Cubic Zn2PtGa from first principles

Zn2PtGa was modelled from Li2PtGa (F-43m) by replacing Li by Zn.

How was it computed?
GPAW relaxed the cell in PBE, with GPAW's PBE PAW data sets, plane waves to 550 eV, Gaussian smearing of 0.1 eV. A copy was also relaxed with the machine-learned potential SevenNet-0.

Computing times, on virtual CPUs of a shared server
Method | k-points | One run
PBE (GPAW) | 11×11×11 | 43 s on 2 CPUs
r2SCAN (VASP) | 11×11×11 | not given
SevenNet-0 | n/a | under 1 s on 1 CPU
One run is the wall time to compute the 4-atom cell from scratch, at fixed geometry with those k-points, plus any analysis of its bands, orbitals and charges, which differs between methods.

A machine-learned potential finds that this structure, once disturbed, distorts and gains at least 99 meV per atom. The plasma energy is the unscreened one, from the bands' slopes on the Fermi surface, which was sampled on a fine grid of its own, and not on the k-mesh. It is not the plasmon's energy, which is shifted by transitions between bands. Among metals that have been measured, Drude fits to optical data mostly come within 10% of such values for simple and noble metals. They are up to about 40% lower for transition metals and their compounds, and lower still for strongly correlated ones. Spin-orbit coupling can matter with Pt: in tests on metals with 5d elements, it lowered the plasma energy by 5% typically and 17% at most. The product ρλ of resistivity and mean free path follows from the Fermi surface alone, which was sampled on a fine grid of its own, and not on the k-mesh. It assumes one mean free path λ for all electrons, and gives neither ρ nor λ by itself. The smaller it is, the less resistivity a thin film's or wire's surfaces add. As a guide to real films it is rough: among metals that have been measured, fits to resistivity against thickness match it for some, and are larger for most, at times tenfold. Spin-orbit coupling can matter with Pt: in tests on W and Pt, it raised ρλ by 10 to 25%.

Where are the atoms?
The crystal is cubic (F-43m). Its primitive cell in JSON:
{"lattice_angstrom": [[0.0, 3.1115, 3.1115], [3.1115, 0.0, 3.1115], [3.1115, 3.1115, 0.0]], "species": ["Zn", "Zn", "Ga", "Pt"], "fractional": [[0.5, 0.5, 0.5], [0.25, 0.25, 0.25], [0.75, 0.75, 0.75], [0.0, 0.0, 0.0]]}

What is known of its stability?
At 0 K, SevenNet-0 finds it unstable against strain.

What does the calculation predict?
Property | PBE | SevenNet-0
Formation energy (eV/atom) | −0.237 | −0.295
Volume per atom (Å³) | 15.06 | 15.27
Drude plasma energy (mean over directions), in eV | 6.80 | n/a
Resistivity times mean free path, ρλ (mean over directions), in 10⁻¹⁶ Ω m² | 10.2 | n/a

It has no band gap in PBE. Local-orbital LDA in the program SIESTA disagrees on the volume per atom, giving 13.93 Å³.